Relaxed structures: ScRhAs

Films of ScRhAs with (10-10) faces were cut to different thicknesses. Each has the bulk's composition, and bare surfaces. Indices refer to the conventional cell of the ordered crystal (P-62m). The in-plane lattice was held at the bulk's, and all atoms relaxed.

ScRhAs (P-62m), relaxed in PBEsol:
{"group": "P-62m", "cell": {"a": 6.549, "c": 3.869}, "sites": [["As", "1a", 0, 0, 0], ["As", "2d", "1/3", "2/3", 0.5], ["Rh", "3g", 0, 0.7529, 0.5], ["Sc", "3f", 0, 0.4196, 0]]}

The (10-10) surface of ScRhAs (P-62m), 5.7 Å film, relaxed in r2SCAN:
9
Lattice="6.5993 0 0 0 3.897 0 0 0 17.7621" pbc="T T F"
Sc 4.69 0 6.668
As 0.023 1.949 6.868
Rh 2.549 1.949 7.463
Sc 0.468 0 8.881
As 3.156 0 8.881
Rh 4.949 1.949 8.881
Rh 2.549 1.949 10.299
As 0.023 1.949 10.894
Sc 4.69 0 11.094

The (10-10) surface of ScRhAs (P-62m), 5.7 Å film, relaxed in PBEsol:
9
Lattice="6.5493 0 0 0 3.8687 0 0 0 17.7621" pbc="T T F"
Sc 4.65 0 6.674
As 0.028 1.934 6.884
Rh 2.507 1.934 7.484
Sc 0.477 0 8.881
As 3.16 0 8.881
Rh 4.916 1.934 8.881
Rh 2.507 1.934 10.278
As 0.028 1.934 10.878
Sc 4.65 0 11.088

The (10-10) surface of ScRhAs (P-62m), 11.4 Å film, relaxed in r2SCAN:
18
Lattice="6.5993 0 0 0 3.897 0 0 0 23.4381" pbc="T T F"
Sc 4.644 0 6.62
As 6.593 1.949 6.768
Rh 2.475 1.949 7.545
Sc 0.525 0 8.685
Rh 4.942 1.949 8.789
As 3.238 0 8.896
Rh 2.548 1.949 10.373
As 0.042 1.949 10.689
Sc 4.689 0 11.26
Sc 1.39 0 12.179
As 3.342 1.949 12.749
Rh 5.848 1.949 13.065
As 6.538 0 14.543
Rh 1.643 1.949 14.649
Sc 3.825 0 14.753
Rh 5.775 1.949 15.893
As 3.294 1.949 16.67
Sc 1.344 0 16.818

The (10-10) surface of ScRhAs (P-62m), 11.4 Å film, relaxed in PBEsol:
18
Lattice="6.5493 0 0 0 3.8687 0 0 0 23.4381" pbc="T T F"
Sc 4.609 0 6.655
As 0.004 1.934 6.812
Rh 2.445 1.934 7.573
Sc 0.523 0 8.732
Rh 4.906 1.934 8.813
As 3.226 0 8.921
Rh 2.518 1.934 10.369
As 0.033 1.934 10.704
Sc 4.658 0 11.271
Sc 1.383 0 12.167
As 3.308 1.934 12.734
Rh 5.793 1.934 13.069
As 6.501 0 14.517
Rh 1.631 1.934 14.625
Sc 3.797 0 14.706
Rh 5.72 1.934 15.865
As 3.279 1.934 16.626
Sc 1.335 0 16.783

The (10-10) surface of ScRhAs (P-62m), 17.0 Å film, relaxed in r2SCAN:
27
Lattice="6.5993 0 0 0 3.897 0 0 0 29.114" pbc="T T F"
Sc 4.638 0 6.597
As 6.576 1.949 6.76
Rh 2.451 1.949 7.522
Sc 0.501 0 8.684
Rh 4.926 1.949 8.782
As 3.215 0 8.851
Rh 2.505 1.949 10.346
As 6.598 1.949 10.71
Sc 4.673 0 11.207
Sc 1.412 0 12.133
As 3.351 1.949 12.679
Rh 5.828 1.949 13.154
As 0.07 0 14.557
Sc 3.9 0 14.557
Rh 1.669 1.949 14.557
Rh 5.828 1.949 15.96
As 3.351 1.949 16.435
Sc 1.412 0 16.981
Sc 4.673 0 17.907
As 6.598 1.949 18.404
Rh 2.505 1.949 18.768
As 3.215 0 20.263
Rh 4.926 1.949 20.332
Sc 0.501 0 20.43
Rh 2.451 1.949 21.592
As 6.576 1.949 22.354
Sc 4.638 0 22.517

The (10-10) surface of ScRhAs (P-62m), 17.0 Å film, relaxed in PBEsol:
27
Lattice="6.5493 0 0 0 3.8687 0 0 0 29.114" pbc="T T F"
Sc 4.608 0 6.657
As 6.54 1.934 6.828
Rh 2.427 1.934 7.574
Sc 0.503 0 8.755
Rh 4.892 1.934 8.827
As 3.211 0 8.905
Rh 2.48 1.934 10.362
As 6.546 1.934 10.742
Sc 4.644 0 11.249
Sc 1.399 0 12.154
As 3.317 1.934 12.69
Rh 5.779 1.934 13.161
As 0.052 0 14.557
Sc 3.85 0 14.557
Rh 1.646 1.934 14.557
Rh 5.779 1.934 15.953
As 3.317 1.934 16.424
Sc 1.399 0 16.96
Sc 4.644 0 17.865
As 6.546 1.934 18.372
Rh 2.48 1.934 18.752
As 3.211 0 20.209
Rh 4.892 1.934 20.287
Sc 0.503 0 20.359
Rh 2.427 1.934 21.54
As 6.54 1.934 22.286
Sc 4.608 0 22.457

The (10-10) surface of ScRhAs (P-62m), 22.7 Å film, relaxed in r2SCAN:
36
Lattice="6.5993 0 0 0 3.897 0 0 0 34.79" pbc="T T F"
Sc 4.629 0 6.579
As 6.569 1.949 6.738
Rh 2.446 1.949 7.502
Sc 0.496 0 8.661
As 3.21 0 8.837
Rh 4.919 1.949 8.76
Rh 2.5 1.949 10.326
As 6.594 1.949 10.684
Sc 4.668 0 11.195
Sc 1.401 0 12.115
As 3.339 1.949 12.664
Rh 5.817 1.949 13.12
As 0.04 0 14.526
Rh 1.658 1.949 14.547
Sc 3.87 0 14.552
Rh 5.806 1.949 15.939
As 3.324 1.949 16.452
Sc 1.41 0 16.93
Sc 4.709 0 17.86
As 0.024 1.949 18.338
Rh 2.506 1.949 18.85
Sc 0.571 0 20.238
Rh 4.958 1.949 20.243
As 3.339 0 20.264
Rh 2.517 1.949 21.67
As 0.039 1.949 22.126
Sc 4.7 0 22.675
Sc 1.368 0 23.595
As 3.294 1.949 24.106
Rh 5.8 1.949 24.464
As 6.509 0 25.953
Rh 1.619 1.949 26.03
Sc 3.796 0 26.129
Rh 5.746 1.949 27.288
As 3.27 1.949 28.052
Sc 1.329 0 28.211

The (10-10) surface of ScRhAs (P-62m), 22.7 Å film, relaxed in PBEsol:
36
Lattice="6.5493 0 0 0 3.8687 0 0 0 34.79" pbc="T T F"
Sc 4.6 0 6.657
As 6.534 1.934 6.828
Rh 2.423 1.934 7.575
Sc 0.499 0 8.753
Rh 4.887 1.934 8.828
As 3.206 0 8.909
Rh 2.477 1.934 10.364
As 6.542 1.934 10.74
Sc 4.639 0 11.255
Sc 1.39 0 12.156
As 3.307 1.934 12.697
Rh 5.77 1.934 13.153
As 0.03 0 14.549
Sc 3.829 0 14.573
Rh 1.638 1.934 14.566
Rh 5.759 1.934 15.95
As 3.293 1.934 16.458
Sc 1.395 0 16.937
Sc 4.669 0 17.853
As 0.019 1.934 18.332
Rh 2.484 1.934 18.84
Sc 0.554 0 20.217
As 3.305 0 20.241
Rh 4.913 1.934 20.224
Rh 2.495 1.934 21.637
As 0.033 1.934 22.093
Sc 4.665 0 22.634
Sc 1.364 0 23.535
As 3.268 1.934 24.05
Rh 5.752 1.934 24.426
As 6.481 0 25.881
Sc 3.774 0 26.037
Rh 1.612 1.934 25.962
Rh 5.697 1.934 27.215
As 3.259 1.934 27.962
Sc 1.326 0 28.133
